Relaxed structures: DyNiSb

In DyNiSb, every Dy atom was replaced by Gd, Er or Lu. Each began in the structure of DyNiSb, and the atoms and the lattice relaxed within its symmetry.

DyNiSb (F-43m), spin-polarized, relaxed in PBE+U:
{"group": "F-43m", "cell": {"a": 6.378}, "sites": [["Dy", "4b", 0, 0, 0.5], ["Ni", "4d", 0.25, 0.25, 0.75], ["Sb", "4a", 0, 0, 0]]}

GdNiSb (F-43m), spin-polarized, relaxed in PBE+U:
{"group": "F-43m", "cell": {"a": 6.418}, "sites": [["Gd", "4b", 0, 0, 0.5], ["Ni", "4d", 0.25, 0.25, 0.75], ["Sb", "4a", 0, 0, 0]]}

GdNiSb (F-43m), spin-polarized, relaxed in r2SCAN:
{"group": "F-43m", "cell": {"a": 6.375}, "sites": [["Gd", "4b", 0, 0, 0.5], ["Ni", "4d", 0.25, 0.25, 0.75], ["Sb", "4a", 0, 0, 0]]}

ErNiSb (F-43m), spin-polarized, relaxed in PBE+U:
{"group": "F-43m", "cell": {"a": 6.317}, "sites": [["Er", "4b", 0, 0, 0.5], ["Ni", "4d", 0.25, 0.25, 0.75], ["Sb", "4a", 0, 0, 0]]}

LuNiSb (F-43m), relaxed in PBE+U:
{"group": "F-43m", "cell": {"a": 6.275}, "sites": [["Lu", "4b", 0, 0, 0.5], ["Ni", "4d", 0.25, 0.25, 0.75], ["Sb", "4a", 0, 0, 0]]}
